Relaxed structures: GeSi2N4

In GeSi2N4, a fraction x of the Si atoms was replaced by Hf. Every composition used one cell of 14 atoms with 4 of these sites, and the atoms and the lattice relaxed.

Ge2HfSi3N8 (Pm), relaxed in PBEsol (GPAW):
{"group": "Pm", "cell": {"a": 7.839, "b": 3.056, "c": 7.84, "beta": 115.91}, "sites": [["Ge", "1a", 0.7715, 0, 0.1594], ["Ge", "1b", 0.5785, 0.5, 0.755], ["Hf", "1a", 0.8443, 0, 0.5798], ["N", "1a", 0.031, 0, 0.3622], ["N", "1a", 0.3091, 0, 0.9785], ["N", "1a", 0.641, 0, 0.304], ["N", "1a", 0.6426, 0, 0.6726], ["N", "1b", 0.0036, 0.5, 0.7139], ["N", "1b", 0.3176, 0.5, 0.2964], ["N", "1b", 0.3179, 0.5, 0.6669], ["N", "1b", 0.7283, 0.5, 0.0165], ["Si", "1a", 0.3979, 0, 0.228], ["Si", "1b", 0.1742, 0.5, 0.4209], ["Si", "1b", 0.2426, 0.5, 0.846]]}

GeHfSiN4 (Pm), unstable to distortion according to a learned potential, relaxed in PBEsol (GPAW):
{"group": "Pm", "cell": {"a": 7.981, "b": 3.128, "c": 8.087, "beta": 115.19}, "sites": [["Ge", "1a", 0.7444, 0, 0.1556], ["Ge", "1b", 0.6066, 0.5, 0.7722], ["Hf", "1a", 0.8498, 0, 0.5671], ["Hf", "1b", 0.1613, 0.5, 0.4318], ["N", "1a", 0.2956, 0, 0.9731], ["N", "1a", 0.6278, 0, 0.3077], ["N", "1a", 0.6818, 0, 0.7011], ["N", "1a", 0.9844, 0, 0.3502], ["N", "1b", 0.0216, 0.5, 0.6763], ["N", "1b", 0.3149, 0.5, 0.2782], ["N", "1b", 0.3552, 0.5, 0.6984], ["N", "1b", 0.7192, 0.5, 0.0258], ["Si", "1a", 0.3874, 0, 0.2158], ["Si", "1b", 0.2499, 0.5, 0.8468]]}

Ge2Hf3SiN8 (Pm), unstable to distortion according to a learned potential, relaxed in PBEsol (GPAW):
{"group": "Pm", "cell": {"a": 8.242, "b": 3.224, "c": 8.298, "beta": 116.01}, "sites": [["Ge", "1a", 0.7566, 0, 0.1571], ["Ge", "1b", 0.6088, 0.5, 0.7739], ["Hf", "1a", 0.3804, 0, 0.2198], ["Hf", "1a", 0.8525, 0, 0.5705], ["Hf", "1b", 0.1504, 0.5, 0.4439], ["N", "1a", 0.2802, 0, 0.9441], ["N", "1a", 0.6507, 0, 0.3122], ["N", "1a", 0.6845, 0, 0.7032], ["N", "1a", 0.9864, 0, 0.3524], ["N", "1b", 0.0214, 0.5, 0.6621], ["N", "1b", 0.2987, 0.5, 0.3042], ["N", "1b", 0.3614, 0.5, 0.699], ["N", "1b", 0.7207, 0.5, 0.0268], ["Si", "1b", 0.2474, 0.5, 0.8309]]}

GeHf2N4 (Pm), relaxed in PBEsol (GPAW):
{"group": "Pm", "cell": {"a": 8.299, "b": 3.37, "c": 8.313, "beta": 115.13}, "sites": [["Ge", "1a", 0.1421, 0, 0.7697], ["Ge", "1b", 0.7585, 0.5, 0.6024], ["Hf", "1a", 0.2621, 0, 0.4014], ["Hf", "1a", 0.5498, 0, 0.8379], ["Hf", "1b", 0.4432, 0.5, 0.1467], ["Hf", "1b", 0.8532, 0.5, 0.2319], ["N", "1a", 0.2915, 0, 0.6565], ["N", "1a", 0.3354, 0, 0.9979], ["N", "1a", 0.6796, 0, 0.6687], ["N", "1a", 0.9952, 0, 0.2706], ["N", "1b", 0.0117, 0.5, 0.7312], ["N", "1b", 0.3456, 0.5, 0.3309], ["N", "1b", 0.6332, 0.5, 0.9921], ["N", "1b", 0.6989, 0.5, 0.3621]]}
